Trigonal EuAgO2 from first principles

EuAgO2 was derived from EuCuO2 (R-3m) by replacing Cu by Ag.

PBE: plane-wave DFT (VASP), gave the structure
SevenNet-l3i5: machine-learned potential, relaxed for itself
LDA: all-electron DFT (FLEUR), at the PBE geometry

Computing times, on virtual CPUs of a shared server
Method | k-points | One run
PBE (VASP) | 12×12×12 | not given
LDA (FLEUR) | 12×12×12 | 13 min on 8 CPUs
r2SCAN (VASP) | 12×12×12 | not given
SevenNet-l3i5 | n/a | under 1 s on 1 CPU
One run is the wall time to compute the 4-atom cell from scratch, at fixed geometry with those k-points, plus any analysis of its bands, orbitals and charges, which differs between methods.

The density of states is a broadened average over interpolated bands, and can be 20% or more from the value at the Fermi level itself. PBE often misses the gap of magnetic compounds like this one. PBE: Without U the 4f levels lie too near the Fermi level. LDA: The open 4f shell is treated as ordinary bands, which puts it at or too near the Fermi level, so gaps aren't realistic. The Fermi velocity is from interpolated bands, which at times puts it 10 to 20% too low. Bulk EuAgO2 was computed with parallel spins. At its relaxed geometry under PBE, one antiparallel start ends about 35 meV per magnetic atom higher, and no other order was tried.

The crystal is trigonal (R-3m). Its primitive cell in POSCAR format:
EuAgO2
1.0
1.8306 3.1706 0
-1.8306 3.1706 0
0 -2.1137 6.18
O Ag Eu
2 1 1
Direct
0.8893 0.8893 0.668
0.1107 0.1107 0.332
0 0 0
0.5 0.5 0.5

At 0 K, SevenNet-l3i5 finds no imaginary vibration in a supercell of 32 atoms.

Property | Method and value
Formation energy (eV/atom) | PBE gives −1.905, SevenNet-l3i5 gives −1.781
Spin moment per atom (μB) | PBE gives 1.50, LDA gives 1.50
Volume per atom (Å³) | PBE gives 17.93, SevenNet-l3i5 gives 18.20
Bulk modulus (GPa) | SevenNet-l3i5 gives 91
Density of states at E_F (states/eV per atom) | PBE gives 1.01, LDA gives 1.23
Mean Fermi velocity (10⁵ m/s) | PBE gives 0.9, LDA gives 0.9

It has no band gap in PBE, and the states at the Fermi level are mainly Eu f.